Relaxed structures: Mn2CoAgSb2

A uniaxial stress strained Mn2CoAgSb2 along [11-20]. Positive strain is tensile. Indices refer to the conventional cell of the ordered crystal (R3m). The atoms and the rest of the lattice relaxed, so that the only stress is the imposed one.

Mn2CoAgSb2 (R3m), -1% uniaxial strain along [11-20], spin-polarized, relaxed in PBE (VASP):
{"group": "Cm", "cell": {"a": 7.472, "b": 4.251, "c": 7.644, "beta": 109.27}, "sites": [["Ag", "2a", 0.4984, 0, 0.4945], ["Co", "2a", 0.003, 0, 0.0082], ["Mn", "2a", 0.1167, 0, 0.343], ["Mn", "2a", 0.1301, 0.5, 0.8913], ["Sb", "2a", 0.3669, 0, 0.1023], ["Sb", "2a", 0.385, 0.5, 0.6605]]}

Mn2CoAgSb2 (R3m), -2% uniaxial strain along [11-20], spin-polarized, relaxed in PBE (VASP):
{"group": "Cm", "cell": {"a": 7.505, "b": 4.208, "c": 7.683, "beta": 109.51}, "sites": [["Ag", "2a", 0.4985, 0, 0.4945], ["Co", "2a", 0.0033, 0, 0.0082], ["Mn", "2a", 0.1186, 0, 0.3421], ["Mn", "2a", 0.1296, 0.5, 0.8905], ["Sb", "2a", 0.3665, 0, 0.1031], ["Sb", "2a", 0.3835, 0.5, 0.6617]]}

Mn2CoAgSb2 (R3m), -3% uniaxial strain along [11-20], spin-polarized, relaxed in PBE (VASP):
{"group": "Cm", "cell": {"a": 7.541, "b": 4.165, "c": 7.721, "beta": 109.76}, "sites": [["Ag", "2a", 0.0013, 0.5, 0.5055], ["Co", "2a", 0.4964, 0.5, 0.9919], ["Mn", "2a", 0.3708, 0, 0.1105], ["Mn", "2a", 0.3796, 0.5, 0.6588], ["Sb", "2a", 0.118, 0, 0.3373], ["Sb", "2a", 0.1339, 0.5, 0.8961]]}

Mn2CoAgSb2 (R3m), -3% uniaxial strain along [11-20], other dimensions held, spin-polarized, relaxed in PBE (VASP):
{"group": "Cm", "cell": {"a": 7.437, "b": 4.165, "c": 7.61, "beta": 109.01}, "sites": [["Ag", "2a", 0.0015, 0.5, 0.5057], ["Co", "2a", 0.4966, 0.5, 0.9921], ["Mn", "2a", 0.3701, 0, 0.1103], ["Mn", "2a", 0.3807, 0.5, 0.6573], ["Sb", "2a", 0.1173, 0, 0.3386], ["Sb", "2a", 0.1338, 0.5, 0.8961]]}
